Relaxed structures: CdCr2S4

Biaxial strain was applied to CdCr2S4 in the (001) plane. Positive strain is tensile. The atoms and the rest of the lattice relaxed, so that the only stress is the imposed one.

CdCr2S4 (Fd-3m), +0.75% biaxial strain in the (001) plane, spin-polarized, relaxed in PBE:
{"group": "I4_1/amd", "origin": 2, "cell": {"a": 7.346, "c": 10.217}, "sites": [["Cd", "4a", 0, 0.25, 0.875], ["Cr", "8d", 0, 0, 0.5], ["S", "16h", 0, 0.0341, 0.2643]]}

CdCr2S4 (Fd-3m), +1.5% biaxial strain in the (001) plane, spin-polarized, relaxed in PBE:
{"group": "I4_1/amd", "origin": 2, "cell": {"a": 7.4, "c": 10.121}, "sites": [["Cd", "4a", 0, 0.25, 0.875], ["Cr", "8d", 0, 0, 0.5], ["S", "16h", 0, 0.0359, 0.2625]]}

CdCr2S4 (Fd-3m), +2.25% biaxial strain in the (001) plane, spin-polarized, relaxed in PBE:
{"group": "I4_1/amd", "origin": 2, "cell": {"a": 7.455, "c": 10.025}, "sites": [["Cd", "4a", 0, 0.25, 0.875], ["Cr", "8d", 0, 0, 0.5], ["S", "16h", 0, 0.0378, 0.2606]]}

CdCr2S4 (Fd-3m), +2.25% biaxial strain in the (001) plane, spin-polarized, relaxed in r2SCAN:
{"group": "I4_1/amd", "origin": 2, "cell": {"a": 7.436, "c": 9.989}, "sites": [["Cd", "4a", 0, 0.25, 0.875], ["Cr", "8d", 0, 0, 0.5], ["S", "16h", 0, 0.0362, 0.2594]]}

CdCr2S4 (Fd-3m), +2.25% biaxial strain in the (001) plane, other dimensions held, spin-polarized, relaxed in PBE:
{"group": "I4_1/amd", "origin": 2, "cell": {"a": 7.455, "c": 10.311}, "sites": [["Cd", "4a", 0, 0.25, 0.875], ["Cr", "8d", 0, 0, 0.5], ["S", "16h", 0, 0.0355, 0.2643]]}
